Relaxed structures: WZnAl2

In WZnAl2, one W atom in 9 was replaced by Zr, Mo or Ta. All runs used one cell of 36 atoms, in which the atoms and the lattice relaxed.

WZnAl2 (I-4m2), relaxed in vdW-DF3-opt1 (Quantum ESPRESSO):
{"group": "I-4m2", "cell": {"a": 3.694, "c": 8.466}, "sites": [["Al", "2b", 0, 0, 0.5], ["Al", "2d", 0, 0.5, 0.75], ["W", "2a", 0, 0, 0], ["Zn", "2c", 0, 0.5, 0.25]]}

WZnAl2 (I-4m2), relaxed in r2SCAN+D3(BJ)-ATM (our DFT code):
{"group": "I-4m2", "cell": {"a": 3.691, "c": 8.428}, "sites": [["Al", "2b", 0, 0, 0.5], ["Al", "2d", 0, 0.5, 0.75], ["W", "2a", 0, 0, 0], ["Zn", "2c", 0, 0.5, 0.25]]}

WZnAl2 (I-4m2), relaxed in HSE06 (our DFT code):
{"group": "I-4m2", "cell": {"a": 3.705, "c": 8.5}, "sites": [["Al", "2b", 0, 0, 0.5], ["Al", "2d", 0, 0.5, 0.75], ["W", "2a", 0, 0, 0], ["Zn", "2c", 0, 0.5, 0.25]]}

Zr substituting for W in WZnAl2 (I-4m2), 1 in 9, relaxed in r2SCAN (our DFT code):
{"group": "I-4m2", "cell": {"a": 11.16, "c": 8.531}, "sites": [["Al", "2b", 0, 0, 0.5], ["Al", "2d", 0, 0.5, 0.75], ["Al", "8g", 0.1695, 0.1695, 0], ["Al", "8h", 0.1667, 0.3333, 0.25], ["Al", "8i", 0, 0.1697, 0.7458], ["Al", "8i", 0, 0.3337, 0.498], ["W", "8g", 0.1665, 0.1665, 0.5], ["W", "8i", 0, 0.3336, 0.0004], ["Zn", "2c", 0, 0.5, 0.25], ["Zn", "8h", 0.1663, 0.3337, 0.75], ["Zn", "8i", 0, 0.1673, 0.2536], ["Zr", "2a", 0, 0, 0]]}

Zr substituting for W in WZnAl2 (I-4m2), 1 in 9, relaxed in PBEsol (our DFT code):
{"group": "I-4m2", "cell": {"a": 11.132, "c": 8.514}, "sites": [["Al", "2b", 0, 0, 0.5], ["Al", "2d", 0, 0.5, 0.75], ["Al", "8g", 0.1694, 0.1694, 0], ["Al", "8h", 0.1667, 0.3333, 0.25], ["Al", "8i", 0, 0.1695, 0.7464], ["Al", "8i", 0, 0.3336, 0.4982], ["W", "8g", 0.1665, 0.1665, 0.5], ["W", "8i", 0, 0.3336, 0.0003], ["Zn", "2c", 0, 0.5, 0.25], ["Zn", "8h", 0.1663, 0.3337, 0.75], ["Zn", "8i", 0, 0.1673, 0.2533], ["Zr", "2a", 0, 0, 0]]}

Zr substituting for W in WZnAl2 (I-4m2), 1 in 9, relaxed in vdW-DF3-opt1 (Quantum ESPRESSO):
{"group": "I-4m2", "cell": {"a": 11.134, "c": 8.535}, "sites": [["Al", "2b", 0, 0, 0.5], ["Al", "2d", 0, 0.5, 0.75], ["Al", "8g", 0.1694, 0.1694, 0], ["Al", "8h", 0.1667, 0.3333, 0.25], ["Al", "8i", 0, 0.1696, 0.7463], ["Al", "8i", 0, 0.3336, 0.4981], ["W", "8g", 0.1664, 0.1664, 0.5], ["W", "8i", 0, 0.3336, 0.0003], ["Zn", "2c", 0, 0.5, 0.25], ["Zn", "8h", 0.1663, 0.3337, 0.75], ["Zn", "8i", 0, 0.1671, 0.2532], ["Zr", "2a", 0, 0, 0]]}

Zr substituting for W in WZnAl2 (I-4m2), 1 in 9, relaxed in HSE06 (our DFT code):
{"group": "I-4m2", "cell": {"a": 11.168, "c": 8.578}, "sites": [["Al", "2b", 0, 0, 0.5], ["Al", "2d", 0, 0.5, 0.75], ["Al", "8g", 0.1696, 0.1696, 0], ["Al", "8h", 0.1667, 0.3333, 0.25], ["Al", "8i", 0, 0.1695, 0.7452], ["Al", "8i", 0, 0.3337, 0.4981], ["W", "8g", 0.1664, 0.1664, 0.5], ["W", "8i", 0, 0.3336, 0.0005], ["Zn", "2c", 0, 0.5, 0.25], ["Zn", "8h", 0.1663, 0.3337, 0.75], ["Zn", "8i", 0, 0.1673, 0.2538], ["Zr", "2a", 0, 0, 0]]}

Mo substituting for W in WZnAl2 (I-4m2), 1 in 9, relaxed in r2SCAN (our DFT code):
{"group": "I-4m2", "cell": {"a": 11.104, "c": 8.462}, "sites": [["Al", "2b", 0, 0, 0.5], ["Al", "2d", 0, 0.5, 0.75], ["Al", "8g", 0.1661, 0.1661, 0], ["Al", "8h", 0.1668, 0.3332, 0.25], ["Al", "8i", 0, 0.1668, 0.7496], ["Al", "8i", 0, 0.3334, 0.4999], ["Mo", "2a", 0, 0, 0], ["W", "8g", 0.1668, 0.1668, 0.5], ["W", "8i", 0, 0.333, 0.0001], ["Zn", "2c", 0, 0.5, 0.25], ["Zn", "8h", 0.1667, 0.3333, 0.75], ["Zn", "8i", 0, 0.1668, 0.2504]]}

Mo substituting for W in WZnAl2 (I-4m2), 1 in 9, relaxed in PBEsol (our DFT code):
{"group": "I-4m2", "cell": {"a": 11.076, "c": 8.451}, "sites": [["Al", "2b", 0, 0, 0.5], ["Al", "2d", 0, 0.5, 0.75], ["Al", "8g", 0.166, 0.166, 0], ["Al", "8h", 0.1668, 0.3332, 0.25], ["Al", "8i", 0, 0.1667, 0.7497], ["Al", "8i", 0, 0.3334, 0.4999], ["Mo", "2a", 0, 0, 0], ["W", "8g", 0.1668, 0.1668, 0.5], ["W", "8i", 0, 0.333, 0.0001], ["Zn", "2c", 0, 0.5, 0.25], ["Zn", "8h", 0.1667, 0.3333, 0.75], ["Zn", "8i", 0, 0.1668, 0.2503]]}

Mo substituting for W in WZnAl2 (I-4m2), 1 in 9, relaxed in vdW-DF3-opt1 (Quantum ESPRESSO):
{"group": "I-4m2", "cell": {"a": 11.078, "c": 8.472}, "sites": [["Al", "2b", 0, 0, 0.5], ["Al", "2d", 0, 0.5, 0.75], ["Al", "8g", 0.1661, 0.1661, 0], ["Al", "8h", 0.1668, 0.3332, 0.25], ["Al", "8i", 0, 0.1667, 0.7497], ["Al", "8i", 0, 0.3334, 0.4999], ["Mo", "2a", 0, 0, 0], ["W", "8g", 0.1668, 0.1668, 0.5], ["W", "8i", 0, 0.333, 0.0001], ["Zn", "2c", 0, 0.5, 0.25], ["Zn", "8h", 0.1667, 0.3333, 0.75], ["Zn", "8i", 0, 0.1668, 0.2503]]}

Mo substituting for W in WZnAl2 (I-4m2), 1 in 9, relaxed in HSE06 (our DFT code):
{"group": "I-4m2", "cell": {"a": 11.11, "c": 8.505}, "sites": [["Al", "2b", 0, 0, 0.5], ["Al", "2d", 0, 0.5, 0.75], ["Al", "8g", 0.166, 0.166, 0], ["Al", "8h", 0.1668, 0.3332, 0.25], ["Al", "8i", 0, 0.1668, 0.7496], ["Al", "8i", 0, 0.3334, 0.4999], ["Mo", "2a", 0, 0, 0], ["W", "8g", 0.1668, 0.1668, 0.5], ["W", "8i", 0, 0.333, 0], ["Zn", "2c", 0, 0.5, 0.25], ["Zn", "8h", 0.1667, 0.3333, 0.75], ["Zn", "8i", 0, 0.1668, 0.2503]]}

Ta substituting for W in WZnAl2 (I-4m2), 1 in 9, relaxed in r2SCAN (our DFT code):
{"group": "I-4m2", "cell": {"a": 11.128, "c": 8.486}, "sites": [["Al", "2b", 0, 0, 0.5], ["Al", "2d", 0, 0.5, 0.75], ["Al", "8g", 0.1677, 0.1677, 0], ["Al", "8h", 0.1666, 0.3334, 0.25], ["Al", "8i", 0, 0.1677, 0.749], ["Al", "8i", 0, 0.3332, 0.4992], ["Ta", "2a", 0, 0, 0], ["W", "8g", 0.1667, 0.1667, 0.5], ["W", "8i", 0, 0.3339, 0.0001], ["Zn", "2c", 0, 0.5, 0.25], ["Zn", "8h", 0.1665, 0.3335, 0.75], ["Zn", "8i", 0, 0.1665, 0.2505]]}

Ta substituting for W in WZnAl2 (I-4m2), 1 in 9, relaxed in PBEsol (our DFT code):
{"group": "I-4m2", "cell": {"a": 11.102, "c": 8.472}, "sites": [["Al", "2b", 0, 0, 0.5], ["Al", "2d", 0, 0.5, 0.75], ["Al", "8g", 0.1677, 0.1677, 0], ["Al", "8h", 0.1666, 0.3334, 0.25], ["Al", "8i", 0, 0.1676, 0.7492], ["Al", "8i", 0, 0.3332, 0.4993], ["Ta", "2a", 0, 0, 0], ["W", "8g", 0.1667, 0.1667, 0.5], ["W", "8i", 0, 0.3339, 0.0001], ["Zn", "2c", 0, 0.5, 0.25], ["Zn", "8h", 0.1665, 0.3335, 0.75], ["Zn", "8i", 0, 0.1665, 0.2504]]}

Ta substituting for W in WZnAl2 (I-4m2), 1 in 9, relaxed in vdW-DF3-opt1 (Quantum ESPRESSO):
{"group": "I-4m2", "cell": {"a": 11.103, "c": 8.493}, "sites": [["Al", "2b", 0, 0, 0.5], ["Al", "2d", 0, 0.5, 0.75], ["Al", "8g", 0.1677, 0.1677, 0], ["Al", "8h", 0.1666, 0.3334, 0.25], ["Al", "8i", 0, 0.1676, 0.7492], ["Al", "8i", 0, 0.3332, 0.4993], ["Ta", "2a", 0, 0, 0], ["W", "8g", 0.1666, 0.1666, 0.5], ["W", "8i", 0, 0.3339, 0.0001], ["Zn", "2c", 0, 0.5, 0.25], ["Zn", "8h", 0.1665, 0.3335, 0.75], ["Zn", "8i", 0, 0.1664, 0.2503]]}

Ta substituting for W in WZnAl2 (I-4m2), 1 in 9, relaxed in r2SCAN+D3(BJ)-ATM (our DFT code):
{"group": "I-4m2", "cell": {"a": 11.092, "c": 8.457}, "sites": [["Al", "2b", 0, 0, 0.5], ["Al", "2d", 0, 0.5, 0.75], ["Al", "8g", 0.1677, 0.1677, 0], ["Al", "8h", 0.1666, 0.3334, 0.25], ["Al", "8i", 0, 0.1677, 0.749], ["Al", "8i", 0, 0.3332, 0.4992], ["Ta", "2a", 0, 0, 0], ["W", "8g", 0.1667, 0.1667, 0.5], ["W", "8i", 0, 0.3339, 0.0001], ["Zn", "2c", 0, 0.5, 0.25], ["Zn", "8h", 0.1665, 0.3335, 0.75], ["Zn", "8i", 0, 0.1665, 0.2505]]}

Ta substituting for W in WZnAl2 (I-4m2), 1 in 9, relaxed in HSE06 (our DFT code):
{"group": "I-4m2", "cell": {"a": 11.137, "c": 8.531}, "sites": [["Al", "2b", 0, 0, 0.5], ["Al", "2d", 0, 0.5, 0.75], ["Al", "8g", 0.1678, 0.1678, 0], ["Al", "8h", 0.1666, 0.3334, 0.25], ["Al", "8i", 0, 0.1676, 0.7488], ["Al", "8i", 0, 0.3332, 0.4993], ["Ta", "2a", 0, 0, 0], ["W", "8g", 0.1666, 0.1666, 0.5], ["W", "8i", 0, 0.334, 0.0002], ["Zn", "2c", 0, 0.5, 0.25], ["Zn", "8h", 0.1665, 0.3335, 0.75], ["Zn", "8i", 0, 0.1665, 0.2506]]}
